Relaxed structures: CdMgSn2O6

Biaxial strain was applied to CdMgSn2O6 in the (11-20) plane. Positive strain is tensile. The atoms and the rest of the lattice relaxed, so that the only stress is the imposed one.

CdMgSn2O6 (R3), -2.4% biaxial strain in the (11-20) plane, relaxed in PBE:
10
Lattice="-4.1337 2.8241 2.7757 -0.494 5.6464 0.0018 -4.1329 2.8224 -2.7728" pbc="T T T"
O -5.212 6.521 -2.151
O -2.511 5.703 -1.054
O -4.985 3.79 -0.855
Sn -1.31 1.66 0.009
Mg -3.125 4.047 0.008
Cd -5.509 7.08 -0.028
Sn -7.411 9.583 0.004
O -3.659 7.711 0.976
O -6.47 5.533 1.205
O -3.609 4.836 1.909

CdMgSn2O6 (R3), -1.2% biaxial strain in the (11-20) plane, relaxed in PBE:
10
Lattice="-4.1844 2.8586 2.7505 -0.5001 5.7159 0.0014 -4.1838 2.8573 -2.7481" pbc="T T T"
O -5.268 6.591 -2.129
O -2.537 5.78 -1.041
O -5.053 3.83 -0.847
Sn -1.325 1.694 0.004
Mg -3.167 4.093 0.005
Cd -5.582 7.184 -0.013
Sn -7.506 9.69 0.003
O -3.697 7.803 0.962
O -6.546 5.594 1.183
O -3.661 4.9 1.89

CdMgSn2O6 (R3), +1.2% biaxial strain in the (11-20) plane, relaxed in PBE:
10
Lattice="-4.2849 2.9258 2.6974 -0.5122 5.8547 -0.0034 -4.2865 2.9289 -2.7031" pbc="T T T"
O -5.378 6.734 -2.092
O -2.588 5.934 -1.022
O -5.191 3.913 -0.838
Sn -1.355 1.762 -0.005
Mg -3.257 4.184 -0.007
Cd -5.722 7.389 0.009
Sn -7.694 9.904 -0.007
O -3.772 7.985 0.931
O -6.696 5.717 1.137
O -3.765 5.027 1.848

CdMgSn2O6 (R3), +2.4% biaxial strain in the (11-20) plane, relaxed in PBE:
10
Lattice="-4.3344 2.9577 2.6678 -0.5183 5.9241 -0.01 -4.3387 2.9665 -2.6842" pbc="T T T"
O -5.431 6.807 -2.077
O -2.613 6.012 -1.021
O -5.26 3.957 -0.84
Sn -1.37 1.797 -0.011
Mg -3.307 4.228 -0.018
Cd -5.791 7.49 0.014
Sn -7.788 10.01 -0.022
O -3.81 8.073 0.911
O -6.77 5.778 1.111
O -3.817 5.088 1.821

CdMgSn2O6 (R3), +2.4% biaxial strain in the (11-20) plane, other dimensions held, relaxed in PBE:
10
Lattice="-4.3366 2.9621 2.7246 -0.5183 5.9241 0 -4.3366 2.9621 -2.7246" pbc="T T T"
O -5.428 6.802 -2.099
O -2.612 6.016 -1.031
O -5.262 3.959 -0.851
Sn -1.378 1.794 -0.004
Mg -3.309 4.245 -0.003
Cd -5.788 7.476 0.016
Sn -7.781 10.015 0.001
O -3.812 8.067 0.945
O -6.766 5.776 1.149
O -3.819 5.092 1.876
